Relaxed structures: ScGeSbTe4

In ScGeSbTe4, every Sc atom was replaced by Ga, In or Bi. Each began in the structure of ScGeSbTe4, and the atoms and the lattice relaxed within its symmetry.

ScGeSbTe4 (I-4m2), unstable to distortion according to a learned potential, relaxed in LDA (VASP):
{"group": "I-4m2", "cell": {"a": 5.89, "c": 11.653}, "sites": [["Ge", "2a", 0, 0, 0], ["Sb", "2d", 0, 0.5, 0.75], ["Sc", "2b", 0, 0, 0.5], ["Te", "4e", 0, 0, 0.2556], ["Te", "4f", 0, 0.5, 0.0075]]}

GaGeSbTe4 (I-4m2), unstable to distortion according to a learned potential, relaxed in LDA (VASP):
{"group": "I-4m2", "cell": {"a": 5.863, "c": 11.382}, "sites": [["Ga", "2b", 0, 0, 0.5], ["Ge", "2a", 0, 0, 0], ["Sb", "2d", 0, 0.5, 0.75], ["Te", "4e", 0, 0, 0.2535], ["Te", "4f", 0, 0.5, 0.0115]]}

InGeSbTe4 (I-4m2), unstable to distortion according to a learned potential, relaxed in LDA (VASP):
{"group": "I-4m2", "cell": {"a": 5.946, "c": 11.677}, "sites": [["Ge", "2a", 0, 0, 0], ["In", "2b", 0, 0, 0.5], ["Sb", "2d", 0, 0.5, 0.75], ["Te", "4e", 0, 0, 0.2469], ["Te", "4f", 0, 0.5, 0.0075]]}

GaGeSbTe4 (I-4m2), held on the lattice of ScGeSbTe4, relaxed in LDA (VASP):
{"group": "I-4m2", "cell": {"a": 5.895, "c": 11.618}, "sites": [["Ga", "2b", 0, 0, 0.5], ["Ge", "2a", 0, 0, 0], ["Sb", "2d", 0, 0.5, 0.75], ["Te", "4e", 0, 0, 0.2532], ["Te", "4f", 0, 0.5, 0.0075]]}
